Computed properties of GdGa2Sb (P4/mmm)

This crystal was modelled from LaGa2Sb (P4/mmm) by replacing La by Gd.

Method
Structure relaxed by PBEsol in the program VASP. Also run on that structure: the hybrid HSE06 (VASP).

Computing times, on virtual CPUs of a shared Intel Xeon server
Method | k-points | One run
PBEsol (VASP) | 9×9×9 | 4.6 min on 4 CPUs
r2SCAN+SOC (VASP) | 9×9×9 | 22 min on 8 CPUs
r2SCAN (VASP) | 9×9×9 | 5.9 min on 8 CPUs
HSE06 (VASP) | 8×8×8 | 45 min on 16 CPUs
One run is the wall time to compute the 4-atom cell from scratch, at fixed geometry with those k-points, plus any analysis of its bands, orbitals and charges, which differs between methods. HSE06 (VASP) takes its exact exchange from every second k-point along each axis.

PBEsol: Without U the 4f levels lie too near the Fermi level. HSE06: An open 4f shell can settle in one of several states. HSE06 tends to make a metal's bands too wide and its moments too large, so a GGA is often nearer to measurement. The density of states is a broadened average over interpolated bands, and can be 20% or more from the value at the Fermi level itself. Bulk GdGa2Sb was computed with parallel spins. At its relaxed geometry under PBEsol, one antiparallel start ends within 15 meV per magnetic atom, so the true order is left open.

Structure
The crystal is tetragonal (P4/mmm). Its primitive cell in JSON:
{"lattice_angstrom": [[4.4487, 0.0, 0.0], [0.0, 4.4487, 0.0], [0.0, 0.0, 4.3146]], "species": ["Ga", "Ga", "Sb", "Gd"], "fractional": [[0.0, 0.5, 0.5], [0.5, 0.0, 0.5], [0.5, 0.5, 0.0], [0.0, 0.0, 0.0]]}

Stability
At 0 K, the machine-learned potential SevenNet-l3i5 finds a vibration that is very soft or unstable.

Properties
Formation energy (eV/atom): PBEsol gives −0.584
Spin moment per atom (μB): PBEsol gives 1.73, HSE06 gives 1.77
Volume per atom (Å³): PBEsol gives 21.35
Density of states at E_F (states/eV per atom): PBEsol gives 0.43, HSE06 gives 0.27

It has no band gap in PBEsol. It has none in HSE06 either. The machine-learned potential SevenNet-l3i5 disagrees on the volume per atom, giving 22.97 Å³.